Relaxed structures: MgZn2S2Se

In MgZn2S2Se, every Zn atom was replaced by Cu, Cd or Hg. Each began in the structure of MgZn2S2Se, and the atoms and the lattice relaxed within its symmetry.

MgCd2S2Se (P3m1), relaxed in PBE (VASP):
{"group": "P3m1", "cell": {"a": 4.213, "c": 10.281}, "sites": [["Cd", "1b", "1/3", "2/3", 0.3373], ["Cd", "1c", "2/3", "1/3", 0.6701], ["Mg", "1a", 0, 0, 0.9925], ["S", "1a", 0, 0, 0.7532], ["S", "1c", "2/3", "1/3", 0.4204], ["Se", "1b", "1/3", "2/3", 0.0765]]}

MgHg2S2Se (P3m1), relaxed in PBE (VASP):
{"group": "P3m1", "cell": {"a": 4.252, "c": 10.305}, "sites": [["Hg", "1b", "1/3", "2/3", 0.3358], ["Hg", "1c", "2/3", "1/3", 0.6718], ["Mg", "1a", 0, 0, 0.9939], ["S", "1a", 0, 0, 0.7548], ["S", "1c", "2/3", "1/3", 0.4205], ["Se", "1b", "1/3", "2/3", 0.0733]]}

MgCd2S2Se (P3m1), held on the lattice of MgZn2S2Se, relaxed in PBE (VASP):
{"group": "P3m1", "cell": {"a": 3.966, "c": 9.807}, "sites": [["Cd", "1b", "1/3", "2/3", 0.3348], ["Cd", "1c", "2/3", "1/3", 0.6695], ["Mg", "1a", 0, 0, 0.9926], ["S", "1a", 0, 0, 0.7554], ["S", "1c", "2/3", "1/3", 0.4213], ["Se", "1b", "1/3", "2/3", 0.0764]]}
